Relaxed structures: LaPd9In2

One point defect at a time was put into LaPd9In2: Pd vacancy (site 1 of 4); Pd vacancy (site 2 of 4); La-on-In antisite. The perfect cell has 24 atoms. Its lattice was held, and the atoms relaxed.

LaPd9In2 (P4/mmm), relaxed in r2SCAN:
{"group": "P4/mmm", "cell": {"a": 4.098, "c": 12.052}, "sites": [["In", "2g", 0, 0, 0.3417], ["La", "1a", 0, 0, 0], ["Pd", "1c", 0.5, 0.5, 0], ["Pd", "2e", 0, 0.5, 0.5], ["Pd", "2h", 0.5, 0.5, 0.3375], ["Pd", "4i", 0, 0.5, 0.1798]]}

LaPd9In2 (P4/mmm), relaxed in PBEsol:
{"group": "P4/mmm", "cell": {"a": 4.06, "c": 11.955}, "sites": [["In", "2g", 0, 0, 0.3409], ["La", "1a", 0, 0, 0], ["Pd", "1c", 0.5, 0.5, 0], ["Pd", "2e", 0, 0.5, 0.5], ["Pd", "2h", 0.5, 0.5, 0.3377], ["Pd", "4i", 0, 0.5, 0.1786]]}

A neutral Pd vacancy (site 1 of 4) in LaPd9In2 (P4/mmm), 24-atom cell, relaxed in r2SCAN:
{"group": "I4/mmm", "cell": {"a": 5.796, "c": 24.104}, "sites": [["In", "8g", 0, 0.5, 0.171], ["La", "4c", 0, 0.5, 0], ["Pd", "2b", 0, 0, 0.5], ["Pd", "4e", 0, 0, 0.1677], ["Pd", "4e", 0, 0, 0.3311], ["Pd", "8f", 0.25, 0.25, 0.25], ["Pd", "16m", 0.2494, 0.2494, 0.4106]]}

A neutral Pd vacancy (site 1 of 4) in LaPd9In2 (P4/mmm), 24-atom cell, relaxed in PBEsol:
{"group": "I4/mmm", "cell": {"a": 5.741, "c": 23.911}, "sites": [["In", "8g", 0, 0.5, 0.1706], ["La", "4c", 0, 0.5, 0], ["Pd", "2b", 0, 0, 0.5], ["Pd", "4e", 0, 0, 0.168], ["Pd", "4e", 0, 0, 0.3309], ["Pd", "8f", 0.25, 0.25, 0.25], ["Pd", "16m", 0.2496, 0.2496, 0.411]]}

A neutral Pd vacancy (site 2 of 4) in LaPd9In2 (P4/mmm), 24-atom cell, relaxed in r2SCAN:
{"group": "Fmmm", "cell": {"a": 8.197, "b": 8.197, "c": 24.104}, "sites": [["In", "16n", 0.2446, 0, 0.0776], ["La", "8d", 0.25, 0, 0.25], ["Pd", "4b", 0, 0, 0.5], ["Pd", "8c", 0, 0.25, 0.25], ["Pd", "8e", 0.25, 0.25, 0], ["Pd", "8i", 0, 0, 0.1599], ["Pd", "8i", 0, 0, 0.3408], ["Pd", "16j", 0.25, 0.25, 0.1591], ["Pd", "16m", 0, 0.2463, 0.0801]]}

A neutral Pd vacancy (site 2 of 4) in LaPd9In2 (P4/mmm), 24-atom cell, relaxed in PBEsol:
{"group": "Fmmm", "cell": {"a": 8.119, "b": 8.119, "c": 23.911}, "sites": [["In", "16n", 0.2441, 0, 0.0778], ["La", "8d", 0.25, 0, 0.25], ["Pd", "4b", 0, 0, 0.5], ["Pd", "8c", 0, 0.25, 0.25], ["Pd", "8e", 0.25, 0.25, 0], ["Pd", "8i", 0, 0, 0.1604], ["Pd", "8i", 0, 0, 0.34], ["Pd", "16j", 0.25, 0.25, 0.1596], ["Pd", "16m", 0, 0.2476, 0.0801]]}

A neutral La-on-In antisite in LaPd9In2 (P4/mmm), 24-atom cell, relaxed in r2SCAN:
{"group": "I4mm", "cell": {"a": 5.796, "c": 24.104}, "sites": [["In", "2a", 0, 0, 0.3292], ["In", "2a", 0, 0, 0.6712], ["In", "2a", 0, 0, 0.8342], ["La", "2a", 0, 0, 0.1704], ["La", "2a", 0, 0, 0.4982], ["La", "2a", 0, 0, 0.9975], ["Pd", "4b", 0, 0.5, 0.1688], ["Pd", "4b", 0, 0.5, 0.3319], ["Pd", "4b", 0, 0.5, 0.499], ["Pd", "8c", 0.243, 0.243, 0.7532], ["Pd", "8c", 0.2445, 0.2445, 0.5863], ["Pd", "8c", 0.2478, 0.2478, 0.4105]]}

A neutral La-on-In antisite in LaPd9In2 (P4/mmm), 24-atom cell, relaxed in PBEsol:
{"group": "I4mm", "cell": {"a": 5.741, "c": 23.911}, "sites": [["In", "2a", 0, 0, 0.3296], ["In", "2a", 0, 0, 0.6706], ["In", "2a", 0, 0, 0.8341], ["La", "2a", 0, 0, 0.1699], ["La", "2a", 0, 0, 0.4986], ["La", "2a", 0, 0, 0.998], ["Pd", "4b", 0, 0.5, 0.1688], ["Pd", "4b", 0, 0.5, 0.3319], ["Pd", "4b", 0, 0.5, 0.4989], ["Pd", "8c", 0.2437, 0.2437, 0.7529], ["Pd", "8c", 0.2453, 0.2453, 0.586], ["Pd", "8c", 0.2481, 0.2481, 0.4111]]}
